Monoclinic CdFeCl4 from first principles

The starting structure is that of CdCl2 (R-3m), with half of the Cd replaced by Fe in one ordered arrangement.

VASP relaxed the cell in rev-vdW-DF2, with PBE PAW potentials (Cl, Fe, Cd), a 450 eV cutoff, Gaussian smearing of 0.1 eV.

Computing times, on virtual CPUs of a shared server
Method | k-points | One run
rev-vdW-DF2 (VASP) | 11×11×6 | 2.5 min on 16 CPUs
One run is the wall time to compute the 6-atom cell from scratch, at fixed geometry with those k-points, plus any analysis of its bands, orbitals and charges, which differs between methods.

The density of states is a broadened average over interpolated bands, and can be 20% or more from the value at the Fermi level itself. rev-vdW-DF2 often misses the gap of magnetic compounds like this one. The spins were started parallel, and another order may lie lower. The k-mesh alone can make changes of about 3% in the density of states, so its trend here is hardly resolved.

The crystal is monoclinic (C2/m). Its primitive cell in extended XYZ format, in Å:
6
Lattice="5.8626 -1.8259 -0.0458 5.8626 1.8259 -0.0458 -1.1809 0 6.4058" pbc="T T T"
Cl 9.603 0 3.84
Cl 6.314 0 5.4
Cl 4.23 0 0.915
Cl 0.941 0 2.474
Fe 5.272 0 3.157
Cd 0 0 0

Method | Formation energy (eV/atom) | Spin moment per atom (μB) | Volume per atom (Å³) | Density of states at E_F (states/eV per atom)
rev-vdW-DF2 | −1.001 | 0.67 | 22.82 | 0.66

It has no band gap in rev-vdW-DF2, and the states at the Fermi level are mainly Fe d.